Relaxed structures: MgGeO3

In MgGeO3, one Mg atom in 6 was replaced by Sr or Er. All runs used one cell of 30 atoms, in which the atoms and the lattice relaxed.

Sr substituting for Mg in MgGeO3 (Cmcm), 1 in 6, relaxed in HSE06:
{"group": "Amm2", "cell": {"a": 7.006, "b": 8.568, "c": 9.559}, "sites": [["Ge", "4c", 0.2579, 0, 0.3279], ["Ge", "8f", 0.2515, 0.1656, 0.8354], ["Mg", "2b", 0.5, 0, 0.0661], ["Mg", "4d", 0, 0.1598, 0.1024], ["Mg", "4e", 0.5, 0.1699, 0.5656], ["O", "2a", 0, 0, 0.2575], ["O", "2b", 0.5, 0, 0.4132], ["O", "4c", 0.1913, 0, 0.9646], ["O", "4c", 0.3111, 0, 0.71], ["O", "4d", 0, 0.1798, 0.7645], ["O", "4e", 0.5, 0.1637, 0.914], ["O", "8f", 0.2066, 0.1709, 0.4585], ["O", "8f", 0.3087, 0.1663, 0.2021], ["Sr", "2a", 0, 0, 0.5814]]}

Sr substituting for Mg in MgGeO3 (Cmcm), 1 in 6, relaxed in PBEsol:
{"group": "Amm2", "cell": {"a": 7.027, "b": 8.609, "c": 9.57}, "sites": [["Ge", "4c", 0.2576, 0, 0.3281], ["Ge", "8f", 0.2516, 0.1656, 0.8353], ["Mg", "2b", 0.5, 0, 0.0671], ["Mg", "4d", 0, 0.1603, 0.1006], ["Mg", "4e", 0.5, 0.1696, 0.5671], ["O", "2a", 0, 0, 0.2569], ["O", "2b", 0.5, 0, 0.4144], ["O", "4c", 0.1914, 0, 0.9658], ["O", "4c", 0.3112, 0, 0.7079], ["O", "4d", 0, 0.1799, 0.7633], ["O", "4e", 0.5, 0.1638, 0.9145], ["O", "8f", 0.2062, 0.1716, 0.4605], ["O", "8f", 0.3085, 0.1662, 0.2007], ["Sr", "2a", 0, 0, 0.5811]]}

Sr substituting for Mg in MgGeO3 (Cmcm), 1 in 6, relaxed in r2SCAN:
{"group": "Amm2", "cell": {"a": 7.015, "b": 8.584, "c": 9.558}, "sites": [["Ge", "4c", 0.2579, 0, 0.3279], ["Ge", "8f", 0.2517, 0.1656, 0.8354], ["Mg", "2b", 0.5, 0, 0.067], ["Mg", "4d", 0, 0.16, 0.101], ["Mg", "4e", 0.5, 0.1698, 0.5667], ["O", "2a", 0, 0, 0.2572], ["O", "2b", 0.5, 0, 0.4135], ["O", "4c", 0.1912, 0, 0.9651], ["O", "4c", 0.3115, 0, 0.7091], ["O", "4d", 0, 0.1801, 0.7644], ["O", "4e", 0.5, 0.1636, 0.9141], ["O", "8f", 0.2066, 0.1715, 0.4593], ["O", "8f", 0.3089, 0.1662, 0.2014], ["Sr", "2a", 0, 0, 0.5812]]}
